Tetragonal Co2NiAl5 from first principles

The starting structure is that of Al (Fm-3m), with 1/4 of the Al replaced by Co and 1/8 of the Al replaced by Ni in one ordered arrangement.

Structure relaxed by r2SCAN in the program VASP. Relaxed separately: the machine-learned potential MACE-MPA-0.

Computing times, on virtual CPUs of a shared Intel Xeon server
Method | k-points | One run
r2SCAN (VASP) | 10×10×10 | not given
r2SCAN (GPAW) | 10×10×10 | 9.8 min on 8 CPUs
OFR2 (VASP) | 10×10×10 | not given
MACE-MPA-0 | n/a | under 1 s on 1 CPU
One run is the wall time to compute the 8-atom cell from scratch, at fixed geometry with those k-points, plus any analysis of its bands, orbitals and charges, which differs between methods.

The properties listed below are for a state with no moment on Co or Ni. The density of states is a broadened average over interpolated bands, and can be 20% or more from the value at the Fermi level itself.

The crystal is tetragonal, I4mm (No. 107), with a = 3.998 Å, c = 12.351 Å. Its sites are Al 4b (0, 1/2, 0.4897), 2a (0, 0, 0.1269), 4b (0, 1/2, 0.2610); Co 2a (0, 0, 0.3762), 2a (0, 0, 0.6214); Ni 2a (0, 0, 0.8741).

At 0 K, MACE-MPA-0 finds no imaginary vibration in a supercell of 16 atoms.

Property | r2SCAN | MACE-MPA-0
Formation energy (eV/atom) | −0.386 | −0.401
Volume per atom (Å³) | 12.34 | 12.64
Bulk modulus (GPa) | n/a | 141
Density of states at E_F (states/eV per atom) | 0.51 | n/a

It has no band gap in r2SCAN, and the states at the Fermi level are mainly Co d and Ni d. RPA@r2SCAN in the program VASP has no result, as it didn't converge within the allowed steps.